Relaxed structures: MoS2

In MoS2, a fraction x of the S atoms was replaced by Te. Every composition used one cell of 12 atoms with 8 of these sites, and the atoms and the lattice relaxed.

MoS2 (R3m), relaxed in r2SCAN+rVV10 (VASP):
{"group": "R3m", "cell": {"a": 3.177, "c": 18.54}, "sites": [["Mo", "3a", 0, 0, 0], ["S", "3a", 0, 0, 0.5828], ["S", "3a", 0, 0, 0.7505]]}

Mo4TeS7 (R3m), relaxed in rev-vdW-DF2 (VASP):
{"group": "R3m", "cell": {"a": 6.412, "c": 19.19}, "sites": [["Mo", "3a", 0, 0, 0.9981], ["Mo", "9b", 0.0047, 0.5023, 0.9981], ["S", "3a", 0, 0, 0.5858], ["S", "9b", 0.0005, 0.5002, 0.746], ["S", "9b", 0.1668, 0.3336, 0.9168], ["Te", "3a", 0, 0, 0.7665]]}

Mo4Te5S3 (Cm), relaxed in r2SCAN+rVV10 (VASP):
{"group": "Cm", "cell": {"a": 11.711, "b": 6.784, "c": 8.244, "beta": 120.49}, "sites": [["Mo", "2a", 0.4925, 0, 0.9935], ["Mo", "2a", 0.4985, 0.5, 0.9949], ["Mo", "4b", 0.2508, 0.2442, 0.9955], ["S", "2a", 0.2364, 0, 0.1959], ["S", "4b", 0.3419, 0.2519, 0.7913], ["Te", "2a", 0.0693, 0, 0.7262], ["Te", "2a", 0.0714, 0.5, 0.7357], ["Te", "2a", 0.2544, 0.5, 0.251], ["Te", "4b", 0.0126, 0.2494, 0.2644]]}

Mo4Te5S3 (Cm), relaxed in rev-vdW-DF2 (VASP):
{"group": "Cm", "cell": {"a": 11.68, "b": 6.77, "c": 8.178, "beta": 120.74}, "sites": [["Mo", "2a", 0.0016, 0.5, 0.0055], ["Mo", "2a", 0.008, 0, 0.0074], ["Mo", "4b", 0.2491, 0.2446, 0.0042], ["S", "2a", 0.2618, 0, 0.7995], ["S", "4b", 0.16, 0.2521, 0.2134], ["Te", "2a", 0.2439, 0.5, 0.7438], ["Te", "2a", 0.4308, 0.5, 0.2696], ["Te", "2a", 0.432, 0, 0.278], ["Te", "4b", 0.4852, 0.2493, 0.7307]]}

Mo2Te3S (Cm), relaxed in r2SCAN+rVV10 (VASP):
{"group": "Cm", "cell": {"a": 11.917, "b": 6.877, "c": 8.104, "beta": 118.16}, "sites": [["Mo", "2a", 0.4945, 0, 0.0003], ["Mo", "2a", 0.4953, 0.5, 0.9993], ["Mo", "4b", 0.255, 0.25, 0.0001], ["S", "2a", 0.2687, 0.5, 0.8004], ["S", "2a", 0.3965, 0, 0.2003], ["Te", "2a", 0.2469, 0, 0.7331], ["Te", "2a", 0.4191, 0.5, 0.2668], ["Te", "4b", 0.0025, 0.2521, 0.7457], ["Te", "4b", 0.1654, 0.2505, 0.2544]]}

Mo2Te3S (Cm), relaxed in rev-vdW-DF2 (VASP):
{"group": "Cm", "cell": {"a": 11.885, "b": 6.86, "c": 8.031, "beta": 118.37}, "sites": [["Mo", "2a", 0.4945, 0, 0.0007], ["Mo", "2a", 0.4954, 0.5, 0.9987], ["Mo", "4b", 0.2549, 0.2499, 0.0002], ["S", "2a", 0.2672, 0.5, 0.7957], ["S", "2a", 0.3979, 0, 0.2051], ["Te", "2a", 0.2454, 0, 0.7285], ["Te", "2a", 0.4208, 0.5, 0.2713], ["Te", "4b", 0.0008, 0.2525, 0.7403], ["Te", "4b", 0.1671, 0.2506, 0.2597]]}

MoTe2 (R3m), relaxed in r2SCAN+rVV10 (VASP):
{"group": "R3m", "cell": {"a": 3.551, "c": 21.363}, "sites": [["Mo", "3a", 0, 0, 0], ["Te", "3a", 0, 0, 0.5827], ["Te", "3a", 0, 0, 0.7506]]}
